Relaxed structures: MgGeAs2

Superlattices of MgGeAs2 and MgGeP2 were built with (001) interfaces. Each has n planes of As and then n of P, and n was varied. Indices refer to the conventional cell of the ordered crystal (I-42d). Each stands free: its atoms and lattice relaxed, so the two kinds of layer share one in-plane lattice. The two pure crystals are given unstrained, in the same structure.

MgGeAs2 (I-42d), relaxed in PBE (CP2K):
{"group": "I-42d", "cell": {"a": 6.036, "c": 11.37}, "sites": [["As", "8d", 0.2271, 0.75, 0.125], ["Ge", "4a", 0, 0, 0], ["Mg", "4b", 0, 0, 0.5]]}

MgGeAsP (I212121), 1 + 1 superlattice, relaxed in PBEsol (GPAW):
{"group": "I2_12_12_1", "cell": {"a": 5.818, "b": 5.915, "c": 10.826}, "sites": [["As", "4a", 0.2311, 0, 0.25], ["Ge", "4c", 0, 0.25, 0.3776], ["Mg", "4c", 0, 0.25, 0.8846], ["P", "4b", 0.25, 0.4662, 0.5]]}

MgGeAsP (I212121), 1 + 1 superlattice, relaxed in PBE (CP2K):
{"group": "I2_12_12_1", "cell": {"a": 5.877, "b": 5.962, "c": 11.1}, "sites": [["As", "4a", 0.2303, 0, 0.25], ["Ge", "4c", 0, 0.25, 0.3786], ["Mg", "4c", 0, 0.25, 0.8816], ["P", "4b", 0.25, 0.4679, 0.5]]}

MgGeAsP (P-4), 2 + 2 superlattice, relaxed in PBEsol (GPAW):
{"group": "P-4", "cell": {"a": 5.874, "c": 10.796}, "sites": [["As", "4h", 0.2537, 0.2696, 0.131], ["Ge", "1b", 0, 0, 0.5], ["Ge", "1c", 0.5, 0.5, 0], ["Ge", "2g", 0, 0.5, 0.2571], ["Mg", "1a", 0, 0, 0], ["Mg", "1d", 0.5, 0.5, 0.5], ["Mg", "2g", 0, 0.5, 0.7318], ["P", "4h", 0.2162, 0.7467, 0.381]]}

MgGeAsP (P-4), 2 + 2 superlattice, relaxed in PBE (CP2K):
{"group": "P-4", "cell": {"a": 5.924, "c": 11.085}, "sites": [["As", "4h", 0.2505, 0.2713, 0.1302], ["Ge", "1b", 0, 0, 0.5], ["Ge", "1c", 0.5, 0.5, 0], ["Ge", "2g", 0, 0.5, 0.2597], ["Mg", "1a", 0, 0, 0], ["Mg", "1d", 0.5, 0.5, 0.5], ["Mg", "2g", 0, 0.5, 0.7394], ["P", "4h", 0.2187, 0.7495, 0.3803]]}

MgGeP2 (I-42d), relaxed in PBE (CP2K):
{"group": "I-42d", "cell": {"a": 5.816, "c": 10.799}, "sites": [["Ge", "4a", 0, 0, 0], ["Mg", "4b", 0, 0, 0.5], ["P", "8d", 0.2205, 0.75, 0.125]]}
